Relaxed structures: WPS5

In WPS5, every P atom was replaced by As or Sb. Each began in the structure of WPS5, and the atoms and the lattice relaxed within its symmetry.

WAsS5 (C2/c), relaxed in PBEsol:
{"group": "C2/c", "cell": {"a": 7.105, "b": 10.727, "c": 8.583, "beta": 113.26}, "sites": [["As", "4e", 0, 0.4655, 0.75], ["S", "4e", 0, 0.1761, 0.25], ["S", "8f", 0.0375, 0.3363, 0.9659], ["S", "8f", 0.204, 0.0692, 0.6457], ["W", "4d", 0.25, 0.25, 0.5]]}

WAsS5 (C2/c), relaxed in HSE06:
{"group": "C2/c", "cell": {"a": 7.557, "b": 10.576, "c": 8.748, "beta": 115.52}, "sites": [["As", "4e", 0, 0.4555, 0.75], ["S", "4e", 0, 0.1817, 0.25], ["S", "8f", 0.0223, 0.3273, 0.9592], ["S", "8f", 0.2206, 0.058, 0.6376], ["W", "4d", 0.25, 0.25, 0.5]]}

WSbS5 (C2/c), unstable to distortion according to a learned potential, relaxed in PBEsol:
{"group": "C2/c", "cell": {"a": 6.492, "b": 11.505, "c": 8.732, "beta": 111.26}, "sites": [["S", "4e", 0, 0.322, 0.25], ["S", "8f", 0.0643, 0.1535, 0.9821], ["S", "8f", 0.1575, 0.4092, 0.6346], ["Sb", "4e", 0, 0.019, 0.75], ["W", "4d", 0.25, 0.25, 0.5]]}

WAsS5 (C2/c), held on the lattice of WPS5, relaxed in r2SCAN:
{"group": "C2/c", "cell": {"a": 7.575, "b": 10.291, "c": 8.642, "beta": 115.67}, "sites": [["As", "4e", 0, 0.4512, 0.75], ["S", "4e", 0, 0.1726, 0.25], ["S", "8f", 0.0275, 0.323, 0.9643], ["S", "8f", 0.2207, 0.0564, 0.6424], ["W", "4d", 0.25, 0.25, 0.5]]}

WAsS5 (C2/c), held on the lattice of WPS5, relaxed in PBEsol:
{"group": "C2/c", "cell": {"a": 7.317, "b": 10.315, "c": 8.471, "beta": 114.27}, "sites": [["As", "4e", 0, 0.4582, 0.75], ["S", "4e", 0, 0.1696, 0.25], ["S", "8f", 0.0366, 0.3291, 0.9708], ["S", "8f", 0.2105, 0.063, 0.6483], ["W", "4d", 0.25, 0.25, 0.5]]}

WAsS5 (C2/c), held on the lattice of WPS5, relaxed in HSE06:
{"group": "C2/c", "cell": {"a": 7.582, "b": 10.244, "c": 8.619, "beta": 115.76}, "sites": [["As", "4e", 0, 0.4514, 0.75], ["S", "4e", 0, 0.1756, 0.25], ["S", "8f", 0.0266, 0.3235, 0.9643], ["S", "8f", 0.2207, 0.0547, 0.6406], ["W", "4d", 0.25, 0.25, 0.5]]}
